Relaxed structures: Au4PbSnP4

Biaxial strain was applied to Au4PbSnP4 in the (001) plane. Positive strain is tensile. Indices refer to the conventional cell of the ordered crystal (Amm2). The atoms and the rest of the lattice relaxed, so that the only stress is the imposed one.

Au4PbSnP4 (Amm2), -0.75% biaxial strain in the (001) plane, relaxed in PBE:
{"group": "Amm2", "cell": {"a": 11.231, "b": 3.258, "c": 11.555}, "sites": [["Au", "2a", 0, 0, 0.7778], ["Au", "2b", 0.5, 0, 0.2255], ["Au", "4c", 0.2576, 0, 0.9988], ["P", "4c", 0.2071, 0, 0.7994], ["P", "4c", 0.2934, 0, 0.2011], ["Pb", "2a", 0, 0, 0.5246], ["Sn", "2b", 0.5, 0, 0.4734]]}

Au4PbSnP4 (Amm2), -1.5% biaxial strain in the (001) plane, relaxed in PBE:
{"group": "Amm2", "cell": {"a": 11.146, "b": 3.234, "c": 11.604}, "sites": [["Au", "2a", 0, 0, 0.7787], ["Au", "2b", 0.5, 0, 0.2247], ["Au", "4c", 0.258, 0, 0.9988], ["P", "4c", 0.2077, 0, 0.7999], ["P", "4c", 0.2928, 0, 0.2007], ["Pb", "2a", 0, 0, 0.5264], ["Sn", "2b", 0.5, 0, 0.4715]]}

Au4PbSnP4 (Amm2), -2.25% biaxial strain in the (001) plane, relaxed in PBE:
{"group": "Amm2", "cell": {"a": 11.062, "b": 3.209, "c": 11.658}, "sites": [["Au", "2a", 0, 0, 0.7798], ["Au", "2b", 0.5, 0, 0.2236], ["Au", "4c", 0.2583, 0, 0.9988], ["P", "4c", 0.2083, 0, 0.8005], ["P", "4c", 0.2921, 0, 0.2003], ["Pb", "2a", 0, 0, 0.5283], ["Sn", "2b", 0.5, 0, 0.4691]]}

Au4PbSnP4 (Amm2), -2.25% biaxial strain in the (001) plane, other dimensions held, relaxed in PBE:
{"group": "Amm2", "cell": {"a": 11.062, "b": 3.209, "c": 11.508}, "sites": [["Au", "2a", 0, 0, 0.7783], ["Au", "2b", 0.5, 0, 0.2249], ["Au", "4c", 0.258, 0, 0.9988], ["P", "4c", 0.2077, 0, 0.8], ["P", "4c", 0.2927, 0, 0.2007], ["Pb", "2a", 0, 0, 0.5257], ["Sn", "2b", 0.5, 0, 0.4723]]}
